Relaxed structures: In7P4As3

In In7P4As3, one P atom in 8 (site 4 of 4) was replaced by Si, Ge or Sb. All runs used one cell of 28 atoms, in which the atoms and the lattice relaxed.

In7P4As3 (P1), relaxed in r2SCAN:
28
Lattice="0.0004 -8.4773 0.0018 -9.2282 -2.1188 -0.0021 3.8828 4.2405 -9.6204" pbc="T T T"
In -5.319 -6.356 -9.574
In -5.319 -2.117 -9.575
As -0.481 -2.117 -8.595
As -0.482 2.121 -8.596
In -1.997 -4.237 -8.277
In -1.997 0.002 -8.278
P -6.303 -6.356 -7.204
P -6.303 -2.117 -7.205
In 1.509 -2.118 -6.86
In 1.509 2.121 -6.861
As -2.932 -4.237 -5.818
As -2.933 0.001 -5.819
In -4.439 -6.357 -5.445
In -4.439 -2.118 -5.446
P 0.538 -6.357 -4.485
P 0.538 -2.118 -4.486
In -0.881 -4.238 -4.163
In -0.881 0.001 -4.164
P -5.403 -6.357 -3.071
P -5.404 -2.118 -3.072
In -6.822 -8.477 -2.727
In -6.822 -4.238 -2.728
As -1.913 -4.238 -1.743
As -1.913 0.001 -1.744
In -3.432 -6.357 -1.435
In -3.433 -2.119 -1.436
P -7.796 -8.477 -0.348
P -7.797 -4.238 -0.349

In7P4As3 (P1), relaxed in PBEsol:
28
Lattice="0.0008 -8.4421 0.0029 -9.1845 -2.1096 -0.0021 3.8639 4.2239 -9.5786" pbc="T T T"
In -5.293 -6.328 -9.529
In -5.293 -2.107 -9.531
As -0.479 -2.107 -8.557
As -0.479 2.114 -8.559
In -1.99 -4.218 -8.242
In -1.991 0.003 -8.243
P -6.272 -6.328 -7.171
P -6.273 -2.107 -7.172
In 1.505 -2.108 -6.829
In 1.505 2.113 -6.83
As -2.919 -4.219 -5.791
As -2.919 0.002 -5.792
In -4.42 -6.33 -5.417
In -4.421 -2.109 -5.419
P 0.538 -6.33 -4.466
P 0.538 -2.109 -4.468
In -0.872 -4.22 -4.146
In -0.872 0.001 -4.148
P -5.382 -6.33 -3.055
P -5.382 -2.109 -3.057
In -6.79 -8.441 -2.713
In -6.791 -4.22 -2.715
As -1.902 -4.22 -1.736
As -1.902 0.001 -1.738
In -3.417 -6.33 -1.431
In -3.418 -2.109 -1.432
P -7.762 -8.441 -0.347
P -7.762 -4.22 -0.348

In7P4As3 (started in P1), relaxed in HSE06:
{"group": "Cm", "cell": {"a": 18.465, "b": 4.233, "c": 10.369, "beta": 111.99}, "sites": [["As", "2a", 0.1417, 0, 0.1812], ["As", "2a", 0.214, 0.5, 0.8935], ["As", "2a", 0.2861, 0, 0.6048], ["In", "2a", 0.0682, 0.5, 0.713], ["In", "2a", 0.1387, 0, 0.4328], ["In", "2a", 0.2175, 0.5, 0.1493], ["In", "2a", 0.2893, 0, 0.8605], ["In", "2a", 0.3596, 0.5, 0.5661], ["In", "2a", 0.4292, 0, 0.2835], ["In", "2a", 0.4975, 0.5, 0.9951], ["P", "2a", 0.0689, 0.5, 0.4663], ["P", "2a", 0.3599, 0.5, 0.3192], ["P", "2a", 0.43, 0, 0.0361], ["P", "2a", 0.499, 0.5, 0.7487]]}

Si substituting for P (site 4 of 4) in In7P4As3 (P1), 1 in 8, relaxed in r2SCAN:
28
Lattice="-0.0042 -8.4889 -0.0125 -9.2747 -2.1268 -0.0054 3.9044 4.2322 -9.605" pbc="T T T"
In -5.331 -6.373 -9.6
In -5.319 -2.152 -9.585
As -0.49 -2.134 -8.581
As -0.489 2.111 -8.572
In -2.006 -4.257 -8.255
In -2.011 -0.01 -8.261
P -6.331 -6.378 -7.233
P 2.927 -0.021 -7.231
In 1.513 -2.14 -6.848
In 1.532 2.112 -6.846
As -2.966 -4.236 -5.803
As -2.976 -0.03 -5.805
In -4.468 -6.373 -5.46
In -4.506 -2.137 -5.459
Si 0.53 -6.376 -4.489
P 0.519 -2.13 -4.477
In -0.885 -4.264 -4.165
In -0.891 0.004 -4.173
P -5.403 -6.365 -3.066
P -5.422 -2.134 -3.063
In -6.849 -8.485 -2.763
In -6.855 -4.255 -2.746
As -1.922 -4.23 -1.733
As -1.935 -0.016 -1.734
In -3.432 -6.36 -1.434
In -3.461 -2.13 -1.427
P -7.808 -8.496 -0.361
P -7.831 -4.249 -0.358

Si substituting for P (site 4 of 4) in In7P4As3 (P1), 1 in 8, relaxed in PBEsol:
28
Lattice="-0.0083 -8.4528 -0.0129 -9.2244 -2.1222 -0.0059 3.8844 4.2156 -9.5671" pbc="T T T"
In -5.304 -6.347 -9.562
In -5.289 -2.146 -9.546
As -0.488 -2.126 -8.549
As -0.484 2.1 -8.538
In -2.001 -4.24 -8.221
In -2.003 -0.011 -8.229
P -6.297 -6.354 -7.206
P 2.909 -0.019 -7.205
In 1.507 -2.13 -6.821
In 1.527 2.107 -6.82
As -2.951 -4.22 -5.776
As -2.959 -0.034 -5.78
In -4.449 -6.349 -5.436
In -4.489 -2.13 -5.436
Si 0.527 -6.35 -4.476
P 0.517 -2.121 -4.461
In -0.881 0.002 -4.157
In -0.876 -4.243 -4.149
P -5.379 -6.342 -3.054
P -5.399 -2.127 -3.053
In -6.817 -8.45 -2.749
In -6.821 -4.241 -2.735
As -1.91 -4.212 -1.73
As -1.923 -0.02 -1.731
In -3.415 -6.334 -1.431
In -3.448 -2.123 -1.423
P -7.768 -8.465 -0.362
P -7.791 -4.235 -0.359

Si substituting for P (site 4 of 4) in In7P4As3 (P1), 1 in 8, relaxed in HSE06:
28
Lattice="-0.0058 -8.4592 -0.0177 -9.29 -2.1211 0.0034 3.9219 4.2123 -9.6143" pbc="T T T"
In -5.329 -6.356 -9.6
In -5.316 -2.151 -9.584
As -0.48 -2.133 -8.591
As -0.478 2.096 -8.583
In -2.002 -4.249 -8.262
In -2.007 -0.016 -8.268
P -6.332 -6.36 -7.237
P 2.943 -0.025 -7.242
In 1.523 -2.136 -6.858
In 1.54 2.101 -6.853
As -2.963 -4.228 -5.811
As -2.972 -0.035 -5.813
In -4.476 -6.357 -5.461
In -4.512 -2.134 -5.458
Si 0.545 -6.356 -4.502
P 0.532 -2.124 -4.486
In -0.894 -4.246 -4.163
In -0.9 0 -4.17
P -5.407 -6.345 -3.069
P -5.427 -2.129 -3.067
In -6.861 -8.457 -2.753
In -6.864 -4.243 -2.74
As -1.922 -4.215 -1.735
As -1.932 -0.019 -1.734
In -3.44 -6.34 -1.434
In -3.473 -2.123 -1.425
P -7.819 -8.467 -0.356
P -7.842 -4.236 -0.355

Ge substituting for P (site 4 of 4) in In7P4As3 (P1), 1 in 8, relaxed in r2SCAN:
28
Lattice="0.0008 -8.4318 0.0007 -9.3184 -2.107 0.0015 3.9246 4.2163 -9.6618" pbc="T T T"
In -5.342 -6.308 -9.631
In -5.329 -2.122 -9.625
As -0.483 -2.108 -8.622
As -0.485 2.109 -8.634
In -2.011 -4.219 -8.282
In -2.019 0.003 -8.306
P -6.343 -6.312 -7.264
P 2.95 -0.01 -7.281
In 1.52 -2.113 -6.892
In 1.539 2.113 -6.919
As -2.982 -4.195 -5.833
As -2.989 -0.02 -5.849
In -4.498 -6.322 -5.473
In -4.544 -2.109 -5.487
Ge 0.571 -6.322 -4.512
P 0.542 -2.107 -4.503
In -0.943 -4.207 -4.164
In -0.95 -0.007 -4.172
P -5.411 -6.312 -3.07
P -5.433 -2.117 -3.084
In -6.861 -8.425 -2.731
In -6.883 -4.22 -2.742
As -1.914 -4.197 -1.72
As -1.936 -0.017 -1.73
In -3.451 -6.313 -1.422
In -3.493 -2.119 -1.427
P -7.855 -4.213 -0.354
P -7.822 -8.433 -0.337

Ge substituting for P (site 4 of 4) in In7P4As3 (P1), 1 in 8, relaxed in PBEsol:
28
Lattice="-0.0006 -8.3915 0.0015 -9.2781 -2.0986 0.0038 3.9104 4.1978 -9.6215" pbc="T T T"
In -5.316 -6.277 -9.586
In -5.301 -2.113 -9.578
As -0.478 -2.098 -8.586
As -0.48 2.099 -8.594
In -2.011 0.003 -8.27
In -2.006 -4.198 -8.244
P 2.937 -0.008 -7.253
P -6.313 -6.282 -7.233
In 1.517 -2.102 -6.861
In 1.538 2.106 -6.891
As -2.969 -4.173 -5.804
As -2.976 -0.022 -5.822
In -4.532 -2.099 -5.46
In -4.48 -6.292 -5.445
Ge 0.57 -6.293 -4.494
P 0.542 -2.097 -4.486
In -0.942 -0.011 -4.155
In -0.935 -4.183 -4.145
P -5.389 -6.283 -3.054
P -5.415 -2.107 -3.069
In -6.83 -8.383 -2.713
In -6.855 -4.202 -2.728
As -1.902 -4.175 -1.712
As -1.926 -0.02 -1.723
In -3.435 -6.282 -1.417
In -3.484 -2.11 -1.42
P -7.822 -4.195 -0.351
P -7.788 -8.394 -0.336

Ge substituting for P (site 4 of 4) in In7P4As3 (P1), 1 in 8, relaxed in HSE06:
28
Lattice="-0.0036 -8.4657 -0.0205 -9.3074 -2.1204 -0.0023 3.9233 4.211 -9.6179" pbc="T T T"
In -5.338 -6.363 -9.614
In -5.324 -2.156 -9.597
As -0.486 -2.137 -8.598
As -0.491 2.097 -8.589
In -2.009 -4.253 -8.266
In -2.014 -0.021 -8.277
P 2.944 -0.035 -7.252
P -6.343 -6.362 -7.249
In 1.519 -2.143 -6.869
In 1.551 2.097 -6.893
As -2.98 -4.229 -5.818
As -2.991 -0.039 -5.824
In -4.487 -6.363 -5.47
In -4.532 -2.137 -5.469
Ge 0.55 -6.362 -4.505
P 0.538 -2.127 -4.49
In -0.922 -4.228 -4.163
In -0.93 -0.027 -4.173
P -5.41 -6.343 -3.073
P -5.433 -2.134 -3.071
In -6.846 -8.461 -2.744
In -6.876 -4.245 -2.744
As -1.924 -4.215 -1.726
As -1.938 -0.019 -1.728
In -3.442 -6.341 -1.438
In -3.481 -2.126 -1.428
P -7.828 -8.472 -0.357
P -7.854 -4.236 -0.36

Sb substituting for P (site 4 of 4) in In7P4As3 (P1), 1 in 8, relaxed in r2SCAN:
28
Lattice="0.0003 -8.5454 0.0024 -9.295 -2.136 -0.0021 3.9108 4.2752 -9.6921" pbc="T T T"
In -5.323 -6.393 -9.673
In -5.307 -2.148 -9.668
As -0.492 -2.138 -8.664
As -0.528 2.142 -8.671
In -2.007 -4.26 -8.282
In -2.01 -0.009 -8.326
P -6.317 -6.378 -7.3
P 2.938 -0.026 -7.323
In 1.587 2.146 -7.098
In 1.501 -2.142 -6.926
As -3.01 -0.027 -5.877
As -3.014 -4.241 -5.849
In -4.476 -6.412 -5.487
In -4.545 -2.129 -5.519
Sb 0.545 -6.407 -4.526
P 0.547 -2.135 -4.521
In -0.997 -4.14 -4.161
In -1.001 -0.13 -4.168
P -5.391 -6.38 -3.078
P -5.412 -2.163 -3.097
In -6.87 -4.274 -2.741
In -6.718 -8.542 -2.637
As -1.922 -4.245 -1.704
As -1.954 -0.026 -1.715
In -3.421 -6.392 -1.436
In -3.481 -2.153 -1.417
P -7.801 -8.547 -0.318
P -7.837 -4.271 -0.35

Sb substituting for P (site 4 of 4) in In7P4As3 (P1), 1 in 8, relaxed in PBEsol:
28
Lattice="0.0003 -8.5049 0.0033 -9.2593 -2.1259 -0.0015 3.8961 4.2561 -9.6566" pbc="T T T"
In -5.301 -6.362 -9.633
In -5.282 -2.137 -9.628
As -0.487 -2.128 -8.634
As -0.526 2.133 -8.639
In -2.003 -4.238 -8.25
In -2.004 -0.009 -8.297
P -6.289 -6.346 -7.271
P 2.926 -0.026 -7.297
In 1.585 2.138 -7.075
In 1.498 -2.132 -6.9
As -2.997 -0.027 -5.855
As -3.003 -4.219 -5.824
In -4.462 -6.382 -5.462
In -4.534 -2.117 -5.495
Sb 0.546 -6.376 -4.511
P 0.552 -2.125 -4.506
In -0.996 -0.133 -4.152
In -0.992 -4.115 -4.145
P -5.373 -6.349 -3.065
P -5.395 -2.154 -3.085
In -6.845 -4.254 -2.728
In -6.693 -8.501 -2.624
As -1.91 -4.224 -1.696
As -1.944 -0.027 -1.709
In -3.409 -6.361 -1.435
In -3.472 -2.143 -1.415
P -7.772 -8.508 -0.316
P -7.807 -4.25 -0.348

Sb substituting for P (site 4 of 4) in In7P4As3 (P1), 1 in 8, relaxed in HSE06:
28
Lattice="-0.0005 -8.5333 0.0003 -9.2999 -2.1338 -0.002 3.9138 4.2672 -9.6843" pbc="T T T"
In -5.326 -6.387 -9.665
In -5.311 -2.147 -9.66
As -0.491 -2.136 -8.658
As -0.525 2.136 -8.665
In -2.008 -4.257 -8.28
In -2.012 -0.011 -8.322
P -6.321 -6.372 -7.294
P 2.941 -0.027 -7.315
In 1.589 2.142 -7.089
In 1.503 -2.14 -6.92
As -3.01 -0.028 -5.873
As -3.013 -4.238 -5.847
In -4.48 -6.405 -5.484
In -4.545 -2.128 -5.514
Sb 0.546 -6.399 -4.523
P 0.548 -2.133 -4.518
In -0.996 -4.135 -4.16
In -0.999 -0.13 -4.165
P -5.396 -6.373 -3.078
P -5.415 -2.161 -3.094
In -6.874 -4.269 -2.74
In -6.725 -8.532 -2.637
As -1.924 -4.24 -1.705
As -1.953 -0.026 -1.715
In -3.426 -6.384 -1.438
In -3.483 -2.15 -1.419
P -7.841 -4.266 -0.35
P -7.807 -8.536 -0.319
